Computed properties of Hf5ScFeSb2 (Amm2)

This crystal was modelled from Sc6FeSb2 (P-62m) by replacing 83.3% of the Sc by Hf in an ordered pattern.

The geometry is from PBEsol (Quantum ESPRESSO, 45 Ry cutoff) under symmetry constraints. Values from the machine-learned potential MACE-MPA-0, SCAN (VASP) and PBE (GPAW) follow a separate relaxation.

Computing times, on virtual CPUs of a shared server
Method | k-points | One run
PBEsol (Quantum ESPRESSO) | 5×5×8 | 2.4 min on 8 CPUs
PBE (GPAW) | 5×5×8 | not given
SCAN (VASP) | 5×5×8 | not given
MACE-MPA-0 | n/a | under 1 s on 1 CPU
One run is the wall time to compute the 9-atom cell from scratch, at fixed geometry with those k-points, plus any analysis of its bands, orbitals and charges, which differs between methods.

The density of states is a broadened average over interpolated bands, and can be 20% or more from the value at the Fermi level itself. The properties listed below are for a state with no moment on Fe.

data_Hf5ScFeSb2
_symmetry_space_group_name_H-M 'Amm2'
_symmetry_Int_Tables_number 38
_cell_length_a 3.591
_cell_length_b 13.365
_cell_length_c 7.554
_cell_angle_alpha 90
_cell_angle_beta 90
_cell_angle_gamma 90
loop_
_atom_site_label
_atom_site_fract_x
_atom_site_fract_y
_atom_site_fract_z
Hf1 0.5 0.3 0.3013
Hf2 0.5 0 0.3804
Hf3 0 0.1222 0.1114
Sc1 0 0 0.7625
Fe1 0.5 0 0.0337
Sb1 0 0.164 0.499

At 0 K, MACE-MPA-0 finds no imaginary vibration in a supercell of 18 atoms. Its PBEsol energy of mixing from Sc6FeSb2 and Hf6FeSb2 in the P-62m structure is +34 meV/atom.

Property | PBEsol | MACE-MPA-0 | SCAN | PBE
Formation energy (eV/atom) | −0.479 | −0.424 | −0.450 | −0.434
Volume per atom (Å³) | 20.14 | 20.72 | 20.27 | 20.94
Bulk modulus (GPa) | n/a | 107 | n/a | n/a
Density of states within 0.4 eV of E_F (states/eV per atom) | 0.77 | n/a | 0.65 | 0.81

It has no band gap in PBEsol.